Trigonal AgCuBrI from first principles

The starting structure is that of CuI (P6_3mc), with 1/2 of the Cu replaced by Ag and 1/2 of the I replaced by Br in one ordered arrangement.

How was it computed?
The geometry is from r2SCAN (our DFT code, 500 eV cutoff) under symmetry constraints. Single-point runs followed with G0W0@HSE06 (VASP). Values from PBEsol (our DFT code) follow a separate relaxation.

Computing times, on virtual CPUs of a shared Intel Xeon server
Method | k-points | One run
r2SCAN (our DFT code) | 11×11×6 | 2.2 min on 4 CPUs
PBEsol (our DFT code) | 11×11×6 | 2 min on 2 CPUs
LAK (VASP) | 11×11×6 | not given
TM (VASP) | 11×11×6 | not given
HSE06 (VASP) | 4×4×2 | not given
G0W0@HSE06 (VASP) | 3×3×2 | not given
QSGW (VASP) | 3×3×1 | not given
RPA@r2SCAN (VASP) | n/a | not given
One run is the wall time to compute the 4-atom cell from scratch, at fixed geometry with those k-points, plus any analysis of its bands, orbitals and charges, which differs between methods. Semilocal runs correct the energies, forces and stresses of HSE06 (VASP) for a coarse k-mesh, and a single run's time leaves them out. The RPA's time for a cell covers about twenty starts of its program, on the primitive cell and several k-meshes, which count as one run.

The G0W0@HSE06 gap is rough, as its basis and k-mesh aren't fully converged. Spin-orbit coupling is left out of the properties listed below, though the crystal holds I. The formation energy's elemental references include the Br2 molecule and the I2 molecule.

Where are the atoms?
The crystal is trigonal, P3m1 (No. 156), with a = 4.288 Å, c = 7.193 Å. Its sites are Cu 1a (0, 0, 0.370); Br 1a (0, 0, 0.027); Ag 1b (1/3, 2/3, 0.870); I 1b (1/3, 2/3, 0.483).

What does the calculation predict?
Band gap (eV): r2SCAN gives 1.06, G0W0@HSE06 gives 2.27, PBEsol gives 0.62
Formation energy (eV/atom): r2SCAN gives −0.419, PBEsol gives −0.330
Volume per atom (Å³): r2SCAN gives 28.63, PBEsol gives 27.33
Harmonic-mean electron mass (m_e): r2SCAN gives 0.205
Harmonic-mean hole mass (m_e): r2SCAN gives 0.60

In r2SCAN the gap is direct; the valence edge is mainly Cu d and I p. QSGW tends to overestimate gaps. The self-consistent QSGW in the program VASP gives a band gap of 3.00 eV. Hartree-Fock in the program VASP has no result, as it failed a test of convergence.

What is known of its stability?
At 0 K, r2SCAN finds no imaginary vibration at the zone centre. The RPA's numerical error is about 5 meV per atom in a crystal with a clear gap and 15 in one without, or at times three times that, so it doesn't resolve smaller differences. In RPA@r2SCAN (VASP), at the r2SCAN geometry, this crystal's formation energy from the elements is −0.474 eV/atom.